Relaxed structures: In3PAsSb

Biaxial strain was applied to In3PAsSb in the (001) plane. Positive strain is tensile. Indices refer to the conventional cell of the ordered crystal (Imm2). On the tetragonal axes of the simpler crystal in which P and As aren't told apart, (001) is of the type {001}. The atoms and the rest of the lattice relaxed, so that the only stress is the imposed one.

In3PAsSb (Imm2), relaxed in AM05 (VASP):
{"group": "Imm2", "cell": {"a": 4.378, "b": 4.378, "c": 18.452}, "sites": [["As", "2a", 0, 0, 0.9108], ["In", "2b", 0, 0.5, 0.3296], ["In", "2b", 0, 0.5, 0.6782], ["In", "2b", 0, 0.5, 0.9921], ["P", "2a", 0, 0, 0.254], ["Sb", "2a", 0, 0, 0.5851]]}

In3PAsSb (Imm2), relaxed in TPSS (VASP):
{"group": "Imm2", "cell": {"a": 4.421, "b": 4.422, "c": 18.619}, "sites": [["As", "2a", 0, 0, 0.5891], ["In", "2b", 0, 0.5, 0.0077], ["In", "2b", 0, 0.5, 0.322], ["In", "2b", 0, 0.5, 0.6702], ["P", "2a", 0, 0, 0.246], ["Sb", "2a", 0, 0, 0.9149]]}

In3PAsSb (Imm2), relaxed in PBEsol+D3 (SIESTA):
{"group": "Imm2", "cell": {"a": 4.364, "b": 4.365, "c": 18.313}, "sites": [["As", "2b", 0, 0.5, 0.5893], ["In", "2a", 0, 0, 0.0078], ["In", "2a", 0, 0, 0.3218], ["In", "2a", 0, 0, 0.6704], ["P", "2b", 0, 0.5, 0.2459], ["Sb", "2b", 0, 0.5, 0.9148]]}

In3PAsSb (Imm2), -0.75% biaxial strain in the (001) plane, relaxed in PBE (GPAW):
{"group": "Imm2", "cell": {"a": 4.391, "b": 4.391, "c": 18.803}, "sites": [["As", "2b", 0, 0.5, 0.5891], ["In", "2a", 0, 0, 0.0076], ["In", "2a", 0, 0, 0.322], ["In", "2a", 0, 0, 0.6704], ["P", "2b", 0, 0.5, 0.2461], ["Sb", "2b", 0, 0.5, 0.9148]]}

In3PAsSb (Imm2), -0.75% biaxial strain in the (001) plane, relaxed in AM05 (VASP):
{"group": "Imm2", "cell": {"a": 4.345, "b": 4.346, "c": 18.601}, "sites": [["As", "2b", 0, 0.5, 0.9109], ["In", "2a", 0, 0, 0.3297], ["In", "2a", 0, 0, 0.6781], ["In", "2a", 0, 0, 0.9922], ["P", "2b", 0, 0.5, 0.254], ["Sb", "2b", 0, 0.5, 0.5851]]}

In3PAsSb (Imm2), -0.75% biaxial strain in the (001) plane, relaxed in TPSS (VASP):
{"group": "Imm2", "cell": {"a": 4.388, "b": 4.389, "c": 18.771}, "sites": [["As", "2b", 0, 0.5, 0.589], ["In", "2a", 0, 0, 0.0077], ["In", "2a", 0, 0, 0.3221], ["In", "2a", 0, 0, 0.6702], ["P", "2b", 0, 0.5, 0.2461], ["Sb", "2b", 0, 0.5, 0.9149]]}

In3PAsSb (Imm2), -0.75% biaxial strain in the (001) plane, relaxed in PBEsol+D3 (SIESTA):
{"group": "Imm2", "cell": {"a": 4.331, "b": 4.333, "c": 18.477}, "sites": [["As", "2a", 0, 0, 0.5892], ["In", "2b", 0, 0.5, 0.0077], ["In", "2b", 0, 0.5, 0.3219], ["In", "2b", 0, 0.5, 0.6703], ["P", "2a", 0, 0, 0.246], ["Sb", "2a", 0, 0, 0.9148]]}

In3PAsSb (Imm2), +0.75% biaxial strain in the (001) plane, relaxed in PBE (GPAW):
{"group": "Imm2", "cell": {"a": 4.458, "b": 4.458, "c": 18.506}, "sites": [["As", "2a", 0, 0, 0.5892], ["In", "2b", 0, 0.5, 0.0078], ["In", "2b", 0, 0.5, 0.3218], ["In", "2b", 0, 0.5, 0.6704], ["P", "2a", 0, 0, 0.246], ["Sb", "2a", 0, 0, 0.9148]]}

In3PAsSb (Imm2), +0.75% biaxial strain in the (001) plane, relaxed in AM05 (VASP):
{"group": "Imm2", "cell": {"a": 4.411, "b": 4.411, "c": 18.304}, "sites": [["As", "2a", 0, 0, 0.9108], ["In", "2b", 0, 0.5, 0.3296], ["In", "2b", 0, 0.5, 0.6783], ["In", "2b", 0, 0.5, 0.9921], ["P", "2a", 0, 0, 0.2541], ["Sb", "2a", 0, 0, 0.5852]]}

In3PAsSb (Imm2), +0.75% biaxial strain in the (001) plane, relaxed in TPSS (VASP):
{"group": "Imm2", "cell": {"a": 4.455, "b": 4.455, "c": 18.463}, "sites": [["As", "2b", 0, 0.5, 0.5892], ["In", "2a", 0, 0, 0.0078], ["In", "2a", 0, 0, 0.3219], ["In", "2a", 0, 0, 0.6703], ["P", "2b", 0, 0.5, 0.2459], ["Sb", "2b", 0, 0.5, 0.9149]]}

In3PAsSb (Imm2), +0.75% biaxial strain in the (001) plane, relaxed in PBEsol+D3 (SIESTA):
{"group": "Imm2", "cell": {"a": 4.397, "b": 4.398, "c": 18.146}, "sites": [["As", "2a", 0, 0, 0.5894], ["In", "2b", 0, 0.5, 0.0079], ["In", "2b", 0, 0.5, 0.3216], ["In", "2b", 0, 0.5, 0.6704], ["P", "2a", 0, 0, 0.2458], ["Sb", "2a", 0, 0, 0.9148]]}

In3PAsSb (Imm2), +1.5% biaxial strain in the (001) plane, relaxed in PBE (GPAW):
{"group": "Imm2", "cell": {"a": 4.491, "b": 4.491, "c": 18.347}, "sites": [["As", "2a", 0, 0, 0.5893], ["In", "2b", 0, 0.5, 0.0078], ["In", "2b", 0, 0.5, 0.3217], ["In", "2b", 0, 0.5, 0.6704], ["P", "2a", 0, 0, 0.2459], ["Sb", "2a", 0, 0, 0.9148]]}

In3PAsSb (Imm2), +1.5% biaxial strain in the (001) plane, relaxed in AM05 (VASP):
{"group": "Imm2", "cell": {"a": 4.443, "b": 4.444, "c": 18.143}, "sites": [["As", "2a", 0, 0, 0.9107], ["In", "2b", 0, 0.5, 0.3296], ["In", "2b", 0, 0.5, 0.6784], ["In", "2b", 0, 0.5, 0.992], ["P", "2a", 0, 0, 0.2542], ["Sb", "2a", 0, 0, 0.5852]]}

In3PAsSb (Imm2), +1.5% biaxial strain in the (001) plane, relaxed in TPSS (VASP):
{"group": "Imm2", "cell": {"a": 4.488, "b": 4.488, "c": 18.299}, "sites": [["As", "2a", 0, 0, 0.5893], ["In", "2b", 0, 0.5, 0.0079], ["In", "2b", 0, 0.5, 0.3218], ["In", "2b", 0, 0.5, 0.6703], ["P", "2a", 0, 0, 0.2458], ["Sb", "2a", 0, 0, 0.9149]]}

In3PAsSb (Imm2), +1.5% biaxial strain in the (001) plane, relaxed in PBEsol+D3 (SIESTA):
{"group": "Imm2", "cell": {"a": 4.43, "b": 4.431, "c": 17.962}, "sites": [["As", "2b", 0, 0.5, 0.5895], ["In", "2a", 0, 0, 0.008], ["In", "2a", 0, 0, 0.3215], ["In", "2a", 0, 0, 0.6704], ["P", "2b", 0, 0.5, 0.2458], ["Sb", "2b", 0, 0.5, 0.9148]]}

In3PAsSb (Imm2), +1.5% biaxial strain in the (001) plane, other dimensions held, relaxed in PBE (GPAW):
{"group": "Imm2", "cell": {"a": 4.491, "b": 4.491, "c": 18.655}, "sites": [["As", "2a", 0, 0, 0.5892], ["In", "2b", 0, 0.5, 0.0077], ["In", "2b", 0, 0.5, 0.3219], ["In", "2b", 0, 0.5, 0.6704], ["P", "2a", 0, 0, 0.246], ["Sb", "2a", 0, 0, 0.9148]]}

In3PAsSb (Imm2), +1.5% biaxial strain in the (001) plane, other dimensions held, relaxed in AM05 (VASP):
{"group": "Imm2", "cell": {"a": 4.443, "b": 4.444, "c": 18.455}, "sites": [["As", "2a", 0, 0, 0.9108], ["In", "2b", 0, 0.5, 0.3297], ["In", "2b", 0, 0.5, 0.6781], ["In", "2b", 0, 0.5, 0.9922], ["P", "2a", 0, 0, 0.2541], ["Sb", "2a", 0, 0, 0.5852]]}

In3PAsSb (Imm2), +1.5% biaxial strain in the (001) plane, other dimensions held, relaxed in TPSS (VASP):
{"group": "Imm2", "cell": {"a": 4.488, "b": 4.488, "c": 18.619}, "sites": [["As", "2b", 0, 0.5, 0.5892], ["In", "2a", 0, 0, 0.0077], ["In", "2a", 0, 0, 0.3221], ["In", "2a", 0, 0, 0.6702], ["P", "2b", 0, 0.5, 0.2459], ["Sb", "2b", 0, 0.5, 0.9149]]}

In3PAsSb (Imm2), +1.5% biaxial strain in the (001) plane, other dimensions held, relaxed in PBEsol+D3 (SIESTA):
{"group": "Imm2", "cell": {"a": 4.43, "b": 4.431, "c": 18.313}, "sites": [["As", "2b", 0, 0.5, 0.5893], ["In", "2a", 0, 0, 0.0078], ["In", "2a", 0, 0, 0.3218], ["In", "2a", 0, 0, 0.6703], ["P", "2b", 0, 0.5, 0.2459], ["Sb", "2b", 0, 0.5, 0.9148]]}
